Monoclinic BiSb3STe2Se3 from first principles

This crystal was modelled from BiSb3STe5 (Cm; itself made from Sb2Te3 by substitution) by replacing 60% of the Te by Se in an ordered pattern.

PBE+D3(BJ): plane-wave DFT (our DFT code), gave the structure
r2SCAN0+D4: hybrid DFT (our DFT code), at the PBE+D3(BJ) geometry
r2SCAN+D3(BJ): meta-GGA DFT (our DFT code), at the PBE+D3(BJ) geometry
LDA: plane-wave DFT (VASP), at the PBE+D3(BJ) geometry

Computing times, on virtual CPUs of a shared Intel Xeon (Granite Rapids) server
Method | k-points | One run
PBE+D3(BJ) (our DFT code) | 7×7×3 | 3.3 min on 2 CPUs
LDA (VASP) | 7×7×3 | not given
r2SCAN+D3(BJ) (our DFT code) | 7×7×3 | 6 min on 1 CPU
r2SCAN0+D4 (our DFT code) | 4×4×2 | 9.4 min on 6 CPUs
One run is the wall time to compute the 10-atom cell from scratch, at fixed geometry with those k-points, plus any analysis of its bands, orbitals and charges, which differs between methods.

A machine-learned potential finds that this structure, once disturbed, distorts and gains at least 46 meV per atom. Spin-orbit coupling is left out of the properties listed below, though the crystal holds Bi and Te. The formation energy's elemental references include the S8 molecule.

Property | Method and value
Band gap (eV) | PBE+D3(BJ) gives 0.14, r2SCAN0+D4 gives 1.22, r2SCAN+D3(BJ) gives 0.34, LDA gives 0.03
Formation energy (eV/atom) | PBE+D3(BJ) gives −0.195
Volume per atom (Å³) | PBE+D3(BJ) gives 28.46

data_BiSb3STe2Se3
_symmetry_space_group_name_H-M 'Cm'
_symmetry_Int_Tables_number 8
_cell_length_a 14.524
_cell_length_b 4.049
_cell_length_c 9.714
_cell_angle_alpha 90
_cell_angle_beta 94.84
_cell_angle_gamma 90
loop_
_atom_site_label
_atom_site_fract_x
_atom_site_fract_y
_atom_site_fract_z
S1 0.8269 0 0.3332
Sb1 0.02 0 0.7916
Sb2 0.9777 0 0.2197
Sb3 0.2326 0 0.1905
Se1 0.1618 0 0.6373
Te1 0.5749 0 0.3847
Se2 0.4303 0 0.6471
Te2 0.3722 0 0.9994
Se3 0.6384 0 0.9975
Bi1 0.7651 0 0.799

Bi has 3 Se at 2.78 to 2.90 and 2 Te at 3.13 Å.